Crystal record: Y3PS2 (C2/m)

Y3PS2 was derived from Y3PS2 (Immm) by rearranging the P and S atoms into a pattern of space group C2/m.

Method
We optimised the atoms and lattice with plane-wave r2SCAN in VASP, keeping the symmetry. For comparison we relaxed it with PBEsol (VASP) and the machine-learned potential MACE-MPA-0.

Computing times, on virtual CPUs of a shared Intel Xeon server
Method | k-points | One run
r2SCAN (VASP) | 6×5×6 | not given
r2SCAN (GPAW) | 6×5×6 | 9.7 min on 8 CPUs
PBEsol (VASP) | 6×5×6 | not given
MS2 (VASP) | 6×5×6 | not given
MACE-MPA-0 | n/a | under 1 s on 1 CPU
One run is the wall time to compute the 12-atom cell from scratch, at fixed geometry with those k-points, plus any analysis of its bands, orbitals and charges, which differs between methods.

The formation energy's elemental references include orthorhombic P and the S8 molecule. The density of states is a broadened average over interpolated bands, and can be 20% or more from the value at the Fermi level itself. The k-mesh alone can make changes of about 3% in the density of states, so its trend here is hardly resolved.

Structure
The crystal is monoclinic (C2/m). Its primitive cell in POSCAR format:
Y3PS2
1.0
3.9417 5.5755 -0.0008
3.9595 -5.5881 -0.0009
-1.9721 -2.7877 -5.9191
P S Y
2 4 6
Direct
0.2499 0.75 0.9999
0.5834 0.75 0.6668
0.7513 0.25 0.0026
0.082 0.25 0.664
0.9167 0.75 0.3333
0.4167 0.25 0.3333
0.9976 0.9922 0.9944
0.4968 0.5078 0.9944
0.1752 0.5074 0.3333
0.6581 0.9926 0.3333
0.3365 0.9922 0.6723
0.8357 0.5078 0.6723

Properties
Formation energy (eV/atom): r2SCAN gives −2.212, PBEsol gives −2.039, MACE-MPA-0 gives −1.943
Volume per atom (Å³): r2SCAN gives 21.76, PBEsol gives 20.94, MACE-MPA-0 gives 21.82
Bulk modulus (GPa): MACE-MPA-0 gives 84
Density of states within 0.4 eV of E_F (states/eV per atom): r2SCAN gives 0.35, PBEsol gives 0.35

It has no band gap in r2SCAN, and the states at the Fermi level are mainly Y d.

Stability
At 0 K, MACE-MPA-0 finds no imaginary vibration at the zone centre.